Relaxed structures: InGa4P4As

One point defect at a time was put into InGa4P4As: P-on-Ga antisite (site 4 of 4); As-on-Ga antisite (site 4 of 4). The perfect cell has 30 atoms. Its lattice was held, and the atoms relaxed.

InGa4P4As (R3m), relaxed in HSE06:
{"group": "R3m", "cell": {"a": 3.955, "c": 48.575}, "sites": [["As", "3a", 0, 0, 0.3501], ["Ga", "3a", 0, 0, 0.4006], ["Ga", "3a", 0, 0, 0.6017], ["Ga", "3a", 0, 0, 0.7983], ["Ga", "3a", 0, 0, 0.9992], ["In", "3a", 0, 0, 0.1997], ["P", "3a", 0, 0, 0.1472], ["P", "3a", 0, 0, 0.5532], ["P", "3a", 0, 0, 0.7495], ["P", "3a", 0, 0, 0.9505]]}

InGa4P4As (R3m), relaxed in PBEsol:
{"group": "R3m", "cell": {"a": 3.936, "c": 48.363}, "sites": [["As", "3a", 0, 0, 0.3501], ["Ga", "3a", 0, 0, 0.4007], ["Ga", "3a", 0, 0, 0.6018], ["Ga", "3a", 0, 0, 0.7982], ["Ga", "3a", 0, 0, 0.9992], ["In", "3a", 0, 0, 0.1996], ["P", "3a", 0, 0, 0.1471], ["P", "3a", 0, 0, 0.5533], ["P", "3a", 0, 0, 0.7495], ["P", "3a", 0, 0, 0.9506]]}

InGa4P4As (R3m), relaxed in r2SCAN:
{"group": "R3m", "cell": {"a": 3.947, "c": 48.506}, "sites": [["As", "3a", 0, 0, 0.3501], ["Ga", "3a", 0, 0, 0.4006], ["Ga", "3a", 0, 0, 0.6018], ["Ga", "3a", 0, 0, 0.7981], ["Ga", "3a", 0, 0, 0.9993], ["In", "3a", 0, 0, 0.1996], ["P", "3a", 0, 0, 0.147], ["P", "3a", 0, 0, 0.5534], ["P", "3a", 0, 0, 0.7494], ["P", "3a", 0, 0, 0.9507]]}

InGa4P4As (R3m), relaxed in r2SCAN+D4:
{"group": "R3m", "cell": {"a": 3.931, "c": 48.328}, "sites": [["As", "3a", 0, 0, 0.6499], ["Ga", "3a", 0, 0, 0.0007], ["Ga", "3a", 0, 0, 0.2019], ["Ga", "3a", 0, 0, 0.3981], ["Ga", "3a", 0, 0, 0.5994], ["In", "3a", 0, 0, 0.8004], ["P", "3a", 0, 0, 0.0493], ["P", "3a", 0, 0, 0.2506], ["P", "3a", 0, 0, 0.4466], ["P", "3a", 0, 0, 0.853]]}

A neutral P-on-Ga antisite (site 4 of 4) in InGa4P4As (R3m), 30-atom cell, relaxed in HSE06:
30
Lattice="-5.9319 -3.4248 0 5.9319 -3.4248 0 1.9773 1.1416 16.1916" pbc="T T T"
Ga -0.001 -6.839 0.025
Ga -1.986 -3.43 0.026
Ga 1.986 -3.431 0.025
P -1.97 -3.421 2.393
P 1.971 -3.422 2.393
P -0.001 -0.007 2.393
Ga 0 -4.569 3.157
Ga 3.952 -4.565 3.157
Ga 1.979 -1.14 3.15
P 0 -4.568 5.516
P 3.954 -4.566 5.516
P 1.979 -1.141 5.507
In -3.954 -2.287 6.502
In 0.004 -2.281 6.498
In 3.952 -2.281 6.502
P -3.954 -2.287 9.054
P 0.003 -2.281 9.052
P 3.952 -2.281 9.054
Ga -1.973 -3.422 9.817
Ga 1.977 -3.429 9.817
Ga 5.929 -3.423 9.817
P 1.977 -3.507 12.185
P -1.905 -3.383 12.184
P 5.861 -3.384 12.185
Ga 0 -4.566 12.926
Ga -1.977 -1.142 12.926
P 1.977 -1.142 12.869
As 1.977 -1.142 15.334
As -0.001 -4.566 15.374
As -1.978 -1.142 15.374

A neutral P-on-Ga antisite (site 4 of 4) in InGa4P4As (R3m), 30-atom cell, relaxed in PBEsol:
30
Lattice="-5.9046 -3.409 0 5.9046 -3.409 0 1.9682 1.1363 16.1211" pbc="T T T"
Ga -0.001 -6.808 0.03
Ga -1.977 -3.414 0.03
Ga 1.977 -3.415 0.03
P -1.962 -3.406 2.384
P 1.963 -3.407 2.384
P -0.001 -0.005 2.384
Ga 0 -4.548 3.141
Ga 3.934 -4.544 3.141
Ga 1.97 -1.135 3.133
P 0 -4.546 5.487
P 3.936 -4.545 5.487
P 1.97 -1.136 5.478
In -3.936 -2.276 6.476
In 0.004 -2.271 6.473
In 3.933 -2.271 6.476
P -3.936 -2.274 9.019
P 0.001 -2.272 9.017
P 3.935 -2.272 9.019
Ga -1.967 -3.408 9.771
Ga 1.968 -3.41 9.771
Ga -0.001 0 9.771
P 1.968 -3.476 12.129
P -1.91 -3.375 12.128
P 5.847 -3.376 12.129
P 1.968 -1.136 12.815
Ga 0 -4.545 12.865
Ga -1.968 -1.136 12.865
As -0.001 -4.545 15.305
As -1.969 -1.137 15.305
As 1.968 -1.136 15.281

A neutral P-on-Ga antisite (site 4 of 4) in InGa4P4As (R3m), 30-atom cell, relaxed in r2SCAN:
30
Lattice="-5.9205 -3.4182 0 5.9205 -3.4182 0 1.9735 1.1394 16.1685" pbc="T T T"
Ga -0.001 -6.824 0.027
Ga -1.983 -3.424 0.027
Ga 1.983 -3.425 0.027
P -1.968 -3.415 2.387
P 1.968 -3.417 2.387
P -0.001 -0.005 2.387
Ga 0 -4.56 3.148
Ga 3.945 -4.557 3.148
Ga 1.975 -1.138 3.14
P 0 -4.558 5.5
P 3.946 -4.557 5.5
P 1.975 -1.139 5.489
In -3.947 -2.283 6.492
In 0.004 -2.276 6.49
In 3.943 -2.277 6.492
P -3.947 -2.283 9.046
P 0.004 -2.277 9.045
P 3.943 -2.277 9.046
Ga -1.969 -3.416 9.805
Ga 1.973 -3.423 9.806
Ga 5.916 -3.416 9.806
P 1.973 -3.508 12.165
P -1.895 -3.373 12.164
P 5.842 -3.373 12.165
Ga 0 -4.557 12.91
Ga -1.973 -1.139 12.91
P 1.974 -1.139 12.856
As 1.973 -1.139 15.33
As -0.001 -4.557 15.353
As -1.974 -1.14 15.353

A neutral P-on-Ga antisite (site 4 of 4) in InGa4P4As (R3m), 30-atom cell, relaxed in r2SCAN+D4:
30
Lattice="-5.8972 -3.4048 0 5.8972 -3.4048 0 1.9657 1.1349 16.1095" pbc="T T T"
Ga -0.001 -6.799 0.023
Ga -1.974 -3.41 0.024
Ga 1.974 -3.411 0.023
P -1.959 -3.401 2.375
P 1.96 -3.403 2.375
P -0.001 -0.006 2.375
Ga 0 -4.542 3.134
Ga 3.929 -4.539 3.134
Ga 1.968 -1.134 3.126
P 0 -4.541 5.478
P 3.93 -4.539 5.478
P 1.967 -1.134 5.467
In -3.931 -2.274 6.473
In 0.004 -2.267 6.469
In 3.928 -2.268 6.473
P -3.931 -2.274 9.018
P 0.004 -2.268 9.015
P 3.928 -2.268 9.018
Ga -1.961 -3.402 9.773
Ga 1.966 -3.409 9.774
Ga 5.894 -3.403 9.774
P 1.966 -3.494 12.126
P -1.887 -3.359 12.124
P 5.819 -3.36 12.126
P 1.966 -1.135 12.802
Ga 0 -4.54 12.864
Ga -1.966 -1.135 12.864
As -0.001 -4.54 15.296
As -1.966 -1.136 15.296
As 1.965 -1.135 15.263

A neutral As-on-Ga antisite (site 4 of 4) in InGa4P4As (R3m), 30-atom cell, relaxed in HSE06:
30
Lattice="-5.9319 -3.4248 0 5.9319 -3.4248 0 1.9773 1.1416 16.1916" pbc="T T T"
Ga -0.001 -6.826 0.054
Ga -1.995 -3.435 0.054
Ga 1.998 -3.437 0.054
P -1.978 -3.425 2.413
P 1.98 -3.428 2.413
P 5.931 -3.421 2.413
Ga 0 -4.565 3.167
Ga -1.976 -1.142 3.167
Ga 1.976 -1.142 3.155
P 0 -4.565 5.52
P -1.976 -1.143 5.52
P 1.976 -1.143 5.503
In -3.955 -2.29 6.488
In 0.006 -2.28 6.494
In 3.948 -2.28 6.488
P -3.955 -2.295 9.032
P 0.01 -2.278 9.036
P 3.944 -2.278 9.032
Ga -1.964 -3.417 9.786
Ga 1.978 -3.442 9.786
Ga 5.917 -3.416 9.786
P 1.977 -3.568 12.143
P -1.855 -3.354 12.143
P 5.808 -3.353 12.143
Ga 0 -4.566 12.924
Ga -1.977 -1.142 12.924
As 1.977 -1.142 12.886
As 0 -4.566 15.378
As -1.977 -1.142 15.378
As 1.979 -1.141 15.45

A neutral As-on-Ga antisite (site 4 of 4) in InGa4P4As (R3m), 30-atom cell, relaxed in PBEsol:
30
Lattice="-5.9046 -3.409 0 5.9046 -3.409 0 1.9682 1.1363 16.1211" pbc="T T T"
Ga -0.001 -6.793 0.057
Ga -1.986 -3.419 0.057
Ga 1.989 -3.422 0.057
P -1.969 -3.41 2.404
P 1.972 -3.413 2.404
P 5.903 -3.404 2.404
Ga 1.967 -1.137 3.136
Ga 0 -4.543 3.151
Ga -1.966 -1.137 3.151
P 0 -4.543 5.492
P -1.966 -1.138 5.492
P 1.966 -1.138 5.472
In -3.936 -2.28 6.462
In 0.007 -2.269 6.47
In 3.93 -2.269 6.462
P -3.937 -2.284 8.997
P 0.009 -2.268 9.002
P 3.927 -2.268 8.997
Ga -1.957 -3.403 9.741
Ga 1.969 -3.424 9.741
Ga 5.892 -3.401 9.741
P 1.968 -3.547 12.087
P -1.851 -3.341 12.087
P 5.785 -3.34 12.087
As 1.968 -1.137 12.832
Ga -0.001 -4.545 12.867
Ga -1.968 -1.137 12.867
As 0 -4.544 15.309
As -1.967 -1.137 15.309
As 1.97 -1.135 15.395

A neutral As-on-Ga antisite (site 4 of 4) in InGa4P4As (R3m), 30-atom cell, relaxed in r2SCAN:
30
Lattice="-5.9205 -3.4182 0 5.9205 -3.4182 0 1.9735 1.1394 16.1685" pbc="T T T"
Ga -0.001 -6.812 0.053
Ga -1.992 -3.429 0.053
Ga 1.995 -3.431 0.053
P -1.974 -3.419 2.405
P 1.977 -3.422 2.405
P 5.919 -3.414 2.405
Ga 1.972 -1.14 3.145
Ga 0 -4.556 3.158
Ga -1.972 -1.14 3.158
P 0 -4.556 5.504
P -1.972 -1.14 5.504
P 1.972 -1.14 5.484
In -3.947 -2.287 6.48
In 0.007 -2.275 6.486
In 3.94 -2.275 6.48
P -3.947 -2.291 9.026
P 0.01 -2.273 9.03
P 3.936 -2.273 9.026
Ga -1.96 -3.41 9.777
Ga 1.974 -3.436 9.777
Ga 5.905 -3.409 9.777
P 1.974 -3.57 12.126
P -1.844 -3.343 12.126
P 5.789 -3.342 12.126
Ga 0 -4.557 12.909
Ga -1.974 -1.14 12.909
As 1.973 -1.139 12.871
As 0 -4.557 15.356
As -1.973 -1.14 15.356
As 1.975 -1.138 15.439

A neutral As-on-Ga antisite (site 4 of 4) in InGa4P4As (R3m), 30-atom cell, relaxed in r2SCAN+D4:
30
Lattice="-5.8972 -3.4048 0 5.8972 -3.4048 0 1.9657 1.1349 16.1095" pbc="T T T"
Ga -0.001 -6.786 0.051
Ga -1.983 -3.415 0.051
Ga 1.986 -3.417 0.051
P -1.966 -3.405 2.395
P 1.968 -3.408 2.395
P 5.896 -3.401 2.395
Ga 0 -4.538 3.145
Ga -1.964 -1.136 3.145
Ga 1.964 -1.136 3.13
P 0 -4.538 5.482
P -1.964 -1.136 5.482
P 1.964 -1.136 5.462
In -3.932 -2.278 6.459
In 0.007 -2.266 6.465
In 3.925 -2.266 6.459
P -3.932 -2.282 8.995
P 0.01 -2.264 9
P 3.92 -2.264 8.995
Ga -1.953 -3.397 9.743
Ga 1.966 -3.422 9.743
Ga 5.882 -3.396 9.743
P 1.966 -3.557 12.084
P -1.836 -3.33 12.084
P 5.765 -3.329 12.084
As 1.966 -1.135 12.82
Ga -0.001 -4.54 12.864
Ga -1.966 -1.135 12.864
As 0 -4.539 15.3
As -1.965 -1.136 15.3
As 1.967 -1.134 15.377
